Monoclinic HfTaVSi6 from first principles

The starting structure is that of TaSi2 (P6_422), with 1/3 of the Ta replaced by V and 1/3 of the Ta replaced by Hf in one ordered arrangement.

Method
Structure relaxed by PBEsol in the program GPAW. Relaxed separately: the machine-learned potential MACE-MPA-0.

Computing times, on virtual CPUs of a shared server
Method | k-points | One run
PBEsol (GPAW) | 7×5×7 | 4.2 min on 2 CPUs
SCAN (VASP) | 7×5×7 | not given
MACE-MPA-0 | n/a | under 1 s on 1 CPU
One run is the wall time to compute the 9-atom cell from scratch, at fixed geometry with those k-points, plus any analysis of its bands, orbitals and charges, which differs between methods.

The density of states is a broadened average over interpolated bands, and can be 20% or more from the value at the Fermi level itself.

Properties
Property | PBEsol | MACE-MPA-0
Formation energy (eV/atom) | −0.559 | −0.424
Volume per atom (Å³) | 14.29 | 14.49
Bulk modulus (GPa) | n/a | 189
Density of states at E_F (states/eV per atom) | 0.27 | n/a

It has no band gap in PBEsol.

Stability
At 0 K, MACE-MPA-0 finds no imaginary vibration in a supercell of 72 atoms.

Structure
The crystal is monoclinic (P2). Its primitive cell in fractional coordinates:
a, b, c = 4.781, 6.566, 4.723 Å; α, β, γ = 90°, 119.84°, 90°
Si 0.8468 0.9931 0.6836
Si 0.6775 0.6638 0.8361
Si 0.1549 0.3431 0.8297
Si 0.1532 0.9931 0.3164
Si 0.3225 0.6638 0.1639
Si 0.8451 0.3431 0.1703
V 0 0.6671 0.5
Hf 0.5 0.0027 0
Ta 0.5 0.3303 0.5